Relaxed structures: Sr2ZnNSb

In Sr2ZnNSb, one Zn atom in 8 was replaced by Al, Cd or In. All runs used one cell of 40 atoms, in which the atoms and the lattice relaxed.

Sr2ZnNSb (P21/m), relaxed in r2SCAN:
{"group": "P2_1/m", "cell": {"a": 7.102, "b": 4.198, "c": 8.845, "beta": 108.53}, "sites": [["N", "2e", 0.1676, 0.25, 0.1683], ["Sb", "2e", 0.3205, 0.25, 0.6991], ["Sr", "2e", 0.1893, 0.75, 0.368], ["Sr", "2e", 0.195, 0.75, 0.9685], ["Zn", "2e", 0.449, 0.25, 0.241]]}

Al substituting for Zn in Sr2ZnNSb (P21/m), 1 in 8, spin-polarized, relaxed in r2SCAN:
40
Lattice="4.2516 0 8.4122 -7.0858 8.3943 0.0265 -7.0858 -8.3943 0.0265" pbc="T T T"
Sr -8.581 -3.127 0.316
Sr -1.495 1.029 0.289
Sr -8.554 1.054 0.293
Sr -8.554 5.242 0.293
N -6.366 -7.344 1.423
N -6.366 -3.149 1.423
N -6.364 1.051 1.447
N -6.364 5.244 1.447
Zn -4.571 -3.153 2.031
Zn -11.657 1.054 2.058
Zn -4.57 1.056 2.056
Zn -4.57 5.239 2.056
Sb -10.194 -1.049 2.578
Sb -3.109 -1.05 2.552
Sb -10.189 3.148 2.565
Sb -3.097 3.148 2.571
Sr -6.756 -5.246 3.112
Sr 0.319 -1.065 3.083
Sr -6.767 -1.034 3.11
Sr -6.783 3.148 3.13
Sr -3.145 -3.112 5.308
Sr -10.23 1.014 5.335
Sr -3.143 1.059 5.347
Sr -3.143 5.237 5.347
Sb -6.796 -3.122 5.913
Sb 0.264 -3.148 5.891
Sb -6.822 1.049 5.917
Sb 0.29 1.023 5.886
Al -5.352 -5.246 6.428
Zn 1.753 -1.071 6.401
Zn -5.333 -1.028 6.428
Zn -5.347 3.148 6.429
N -3.639 -5.246 7.019
N -3.536 -1.047 7.027
N -3.545 3.148 7.024
N -3.536 7.343 7.027
Sr -1.393 -5.246 8.164
Sr -1.361 -1.062 8.181
Sr -8.447 -1.036 8.207
Sr -1.355 3.148 8.194

Al substituting for Zn in Sr2ZnNSb (P21/m), 1 in 8, spin-polarized, relaxed in PBEsol (doubtful):
40
Lattice="4.245 0 8.3032 -7.0287 8.3148 0.0028 -7.0287 -8.3148 0.0028" pbc="T T T"
Sr -8.508 -3.081 0.287
Sr -8.499 1.044 0.271
Sr -1.479 1.002 0.284
Sr -8.499 5.192 0.271
N -6.328 -7.279 1.389
N -6.328 -3.115 1.389
N -6.327 1.046 1.408
N -6.327 5.19 1.408
Zn -4.536 -3.121 1.995
Zn -11.565 1.042 1.998
Zn -4.532 1.048 2.005
Zn -4.532 5.188 2.005
Sb -10.103 -1.041 2.508
Sb -3.074 -1.038 2.505
Sb -10.108 3.118 2.526
Sb -3.054 3.118 2.493
Sr -6.714 -5.197 3.025
Sr 0.323 -1.059 3.045
Sr -6.706 -1.02 3.048
Sr -6.723 3.118 3.073
Sr -3.072 -3.061 5.221
Sr -10.101 0.982 5.223
Sr -3.102 1.054 5.249
Sr -3.102 5.182 5.249
Sb -6.725 -3.098 5.8
Sb 0.276 -3.115 5.807
Sb -6.753 1.036 5.81
Sb 0.304 1.02 5.797
Al -5.273 -5.197 6.3
Zn 1.768 -1.063 6.318
Zn -5.261 -1.016 6.321
Zn -5.287 3.118 6.327
N -3.57 -5.197 6.891
N -3.465 -1.035 6.902
N -3.483 3.118 6.901
N -3.465 7.271 6.902
Sr -1.337 -5.197 8.039
Sr -8.339 -1.034 8.058
Sr -1.31 -1.045 8.055
Sr -1.333 3.118 8.07

Cd substituting for Zn in Sr2ZnNSb (P21/m), 1 in 8, relaxed in r2SCAN:
40
Lattice="4.3348 0 8.3987 -7.145 8.4239 -0.0137 -7.145 -8.4239 -0.0137" pbc="T T T"
Sr -8.587 -3.162 0.257
Sr -8.625 1.049 0.255
Sr -1.442 1.056 0.271
Sr -8.625 5.269 0.255
N -6.41 -7.376 1.419
N -6.41 -3.154 1.419
N -6.423 1.057 1.396
N -6.423 5.26 1.396
Zn -4.617 -3.154 2.039
Zn -11.762 1.048 2.025
Zn -4.62 1.054 1.992
Zn -4.62 5.264 1.992
Sb -10.289 -1.058 2.496
Sb -3.144 -1.048 2.509
Sb -10.293 3.159 2.528
Sb -3.15 3.159 2.493
Sr -6.854 -5.265 3.058
Sr 0.315 -1.068 3.081
Sr -6.83 -1.038 3.067
Sr -6.82 3.159 3.074
Sr -3.061 -3.152 5.31
Sr -10.206 1.046 5.296
Sr -3.163 1.046 5.287
Sr -3.163 5.272 5.287
Sb -6.93 -3.047 5.815
Sb 0.215 0.941 5.829
Sb -6.784 1.053 5.857
Sb -6.784 5.265 5.857
Cd -5.419 -5.265 6.301
Zn -5.331 -1.065 6.368
Zn 1.814 -1.041 6.382
Zn -5.337 3.159 6.368
N -3.409 -5.265 6.992
N -3.538 -1.082 6.984
N -3.542 3.159 6.974
N -3.538 7.4 6.984
Sr -1.271 -5.265 8.141
Sr -1.334 -1.062 8.131
Sr -8.479 -1.044 8.117
Sr -1.356 3.159 8.108

Cd substituting for Zn in Sr2ZnNSb (P21/m), 1 in 8, relaxed in PBEsol:
40
Lattice="4.3118 0 8.2968 -7.0787 8.3441 -0.0282 -7.0787 -8.3441 -0.0282" pbc="T T T"
Sr -8.514 -3.134 0.237
Sr -8.551 1.039 0.236
Sr -8.551 5.219 0.236
Sr -1.435 1.048 0.266
N -6.359 -7.305 1.386
N -6.359 -3.125 1.386
N -6.373 1.048 1.363
N -6.373 5.21 1.363
Zn -4.573 -3.124 2.011
Zn -11.652 1.038 1.982
Zn -4.576 1.045 1.964
Zn -4.576 5.213 1.964
Sb -10.18 -1.049 2.45
Sb -3.101 -1.037 2.479
Sb -10.185 3.129 2.483
Sb -3.109 3.129 2.467
Sr -6.79 -5.215 3.008
Sr 0.314 -1.059 3.044
Sr -6.765 -1.027 3.015
Sr -6.754 3.129 3.024
Sr -3.015 -3.119 5.228
Sr -10.093 1.033 5.2
Sr -3.121 1.037 5.208
Sr -3.121 5.221 5.208
Sb -6.862 -3.02 5.716
Sb 0.216 0.934 5.744
Sb -6.716 1.04 5.757
Sb -6.716 5.218 5.757
Cd -5.347 -5.215 6.191
Zn -5.265 -1.058 6.267
Zn 1.814 -1.028 6.296
Zn -5.274 3.129 6.267
N -3.353 -5.215 6.893
N -3.478 -1.072 6.884
N -3.484 3.129 6.876
N -3.478 7.33 6.884
Sr -1.237 -5.215 8.029
Sr -1.299 -1.053 8.019
Sr -8.378 -1.033 7.991
Sr -1.319 3.129 7.995

In substituting for Zn in Sr2ZnNSb (P21/m), 1 in 8, relaxed in r2SCAN:
40
Lattice="4.3108 0 8.4547 -7.1194 8.4223 -0.0065 -7.1194 -8.4223 -0.0065" pbc="T T T"
Sr -8.567 -3.085 0.319
Sr -1.448 0.98 0.326
Sr -8.595 1.062 0.256
Sr -8.595 5.254 0.256
N -6.378 -7.38 1.413
N -6.378 -3.148 1.413
N -6.383 1.064 1.404
N -6.383 5.253 1.404
Zn -4.586 -3.157 2.026
Zn -11.705 1.051 2.02
Zn -4.583 1.065 2.012
Zn -4.583 5.252 2.012
Sb -10.245 -1.053 2.529
Sb -3.126 -1.053 2.536
Sb -10.239 3.158 2.527
Sb -3.113 3.158 2.555
Sr -6.795 -5.264 3.077
Sr 0.337 -1.096 3.071
Sr -6.782 -1.01 3.065
Sr -6.79 3.158 3.109
Sr -3.115 -3.165 5.334
Sr -10.234 1.06 5.328
Sr -3.154 1.057 5.337
Sr -3.154 5.26 5.337
Sb -6.884 -3.032 5.796
Sb 0.236 0.927 5.802
Sb 0.325 -3.157 5.904
Sb -6.794 1.051 5.897
Zn 1.797 -1.063 6.434
Zn -5.322 -1.042 6.428
Zn -5.339 3.158 6.421
In -5.511 -5.264 6.706
N -3.42 -5.264 6.934
N -3.534 -1.071 7.047
N -3.541 3.158 7.025
N -3.534 7.387 7.047
Sr -1.304 -5.264 8.179
Sr -1.326 -1.059 8.173
Sr -8.445 -1.047 8.167
Sr -1.369 3.158 8.208

In substituting for Zn in Sr2ZnNSb (P21/m), 1 in 8, relaxed in PBEsol:
40
Lattice="4.2745 0 8.3263 -7.0622 8.3349 -0.005 -7.0622 -8.3349 -0.005" pbc="T T T"
Sr -8.515 -3.11 0.282
Sr -8.532 1.045 0.263
Sr -1.453 1.026 0.287
Sr -8.532 5.206 0.263
N -6.34 -7.304 1.402
N -6.34 -3.115 1.402
N -6.348 1.054 1.395
N -6.348 5.197 1.395
Zn -4.553 -3.123 2.021
Zn -11.616 1.039 2.016
Zn -4.552 1.054 1.994
Zn -4.552 5.197 1.994
Sb -10.147 -1.049 2.499
Sb -3.085 -1.035 2.504
Sb -10.149 3.126 2.516
Sb -3.072 3.126 2.505
Sr -6.756 -5.209 3.02
Sr 0.323 -1.075 3.037
Sr -6.739 -1.009 3.032
Sr -6.745 3.126 3.067
Sr -3.043 -3.083 5.242
Sr -10.105 0.999 5.237
Sr -3.146 1.05 5.253
Sr -3.146 5.202 5.253
Sb 0.308 -3.121 5.818
Sb -6.866 -2.981 5.761
Sb 0.196 0.897 5.766
Sb -6.755 1.038 5.813
In -5.39 -5.209 6.264
Zn 1.788 -1.054 6.346
Zn -5.274 -1.03 6.341
Zn -5.305 3.126 6.345
N -3.421 -5.209 6.934
N -3.482 -1.065 6.929
N -3.498 3.126 6.912
N -3.482 7.317 6.929
Sr -1.279 -5.209 8.074
Sr -1.32 -1.061 8.077
Sr -8.382 -1.022 8.072
Sr -1.345 3.126 8.068
